Relaxed structures: CeZn2Al2

In CeZn2Al2, one Zn atom in 10 was replaced by Ag, Cd or Hg. All runs used one cell of 25 atoms, in which the atoms and the lattice relaxed.

CeZn2Al2 (I4/mmm), spin-polarized, relaxed in PBEsol:
{"group": "I4/mmm", "cell": {"a": 4.15, "c": 10.733}, "sites": [["Al", "4d", 0, 0.5, 0.25], ["Ce", "2a", 0, 0, 0], ["Zn", "4e", 0, 0, 0.3886]]}

Ag substituting for Zn in CeZn2Al2 (I4/mmm), 1 in 10, spin-polarized, relaxed in PBEsol:
{"group": "I4", "cell": {"a": 9.317, "c": 10.753}, "sites": [["Ag", "2a", 0, 0, 0.0225], ["Al", "4b", 0, 0.5, 0.149], ["Al", "8c", 0.1, 0.199, 0.6491], ["Al", "8c", 0.1028, 0.2056, 0.1526], ["Ce", "2a", 0, 0, 0.3935], ["Ce", "8c", 0.1011, 0.6991, 0.898], ["Zn", "2a", 0, 0, 0.7893], ["Zn", "8c", 0.099, 0.7003, 0.5109], ["Zn", "8c", 0.1008, 0.6981, 0.2886]]}

Cd substituting for Zn in CeZn2Al2 (I4/mmm), 1 in 10, spin-polarized, relaxed in PBEsol:
{"group": "I4", "cell": {"a": 9.334, "c": 10.805}, "sites": [["Al", "4b", 0, 0.5, 0.1492], ["Al", "8c", 0.1003, 0.2007, 0.6482], ["Al", "8c", 0.1041, 0.2084, 0.1557], ["Cd", "2a", 0, 0, 0.0147], ["Ce", "2a", 0, 0, 0.3973], ["Ce", "8c", 0.1016, 0.6973, 0.8986], ["Zn", "2a", 0, 0, 0.7815], ["Zn", "8c", 0.0994, 0.6999, 0.5105], ["Zn", "8c", 0.1011, 0.6976, 0.2891]]}
